Crystal record: Ta5TiC3Si3 (Cm)

The starting structure is that of TaC (Fm-3m), with 1/6 of the Ta replaced by Ti and 1/2 of the C replaced by Si in one ordered arrangement.

How was it computed?
The DFT code relaxed the cell in PBEsol, with the DFT code's soft PAW datasets, plane waves to 420 eV, Gaussian smearing of 0.1 eV. A copy was also relaxed with the machine-learned potential PET-OMAD-S.

Computing times, on virtual CPUs of a shared Intel Xeon (Granite Rapids) server
Method | k-points | One run
PBEsol | 10×6×10 | 4.3 min on 2 CPUs
r2SCAN | 10×6×10 | 4.7 min on 2 CPUs
PET-OMAD-S | n/a | under 1 s on 1 CPU
One run is the wall time to compute the 12-atom cell from scratch, at fixed geometry with those k-points, plus any analysis of its bands, orbitals and charges, which differs between methods.

A machine-learned potential finds that this structure, once disturbed, distorts and gains at least 8 meV per atom. The density of states is a broadened average over interpolated bands, and can be 20% or more from the value at the Fermi level itself. The formation energy's elemental references include diamond-cubic C. The k-mesh alone can make changes of about 3% in the density of states, so its trend here is hardly resolved.

Where are the atoms?
The crystal is monoclinic (Cm). Its primitive cell in extended XYZ format, in Å:
12
Lattice="-3.1288 0 0 0 1.2369 5.3923 1.5644 9.6727 -0.0122" pbc="T T T"
C -1.564 5.062 1.288
C 0 2.804 2.819
C 0 5.644 3.932
Si -1.564 8.824 2.921
Si 0 8.99 4.694
Si -1.564 1.531 0.022
Ti -1.564 1.421 2.854
Ta -1.564 9.27 0.557
Ta 0 6.511 1.869
Ta 0 3.585 0.726
Ta -1.564 4.279 3.268
Ta -1.564 6.92 4.635

What does the calculation predict?
Formation energy (eV/atom): PBEsol gives −0.458, PET-OMAD-S gives −0.465
Volume per atom (Å³): PBEsol gives 13.60, PET-OMAD-S gives 13.60
Bulk modulus (GPa): PET-OMAD-S gives 198
Density of states within 0.4 eV of E_F (states/eV per atom): PBEsol gives 0.43

It has no band gap in PBEsol, and the states at the Fermi level are mainly Ta d.

What is known of its stability?
At 0 K, PET-OMAD-S finds it unstable, with imaginary vibration in a supercell of 24 atoms (down to 60i cm⁻¹).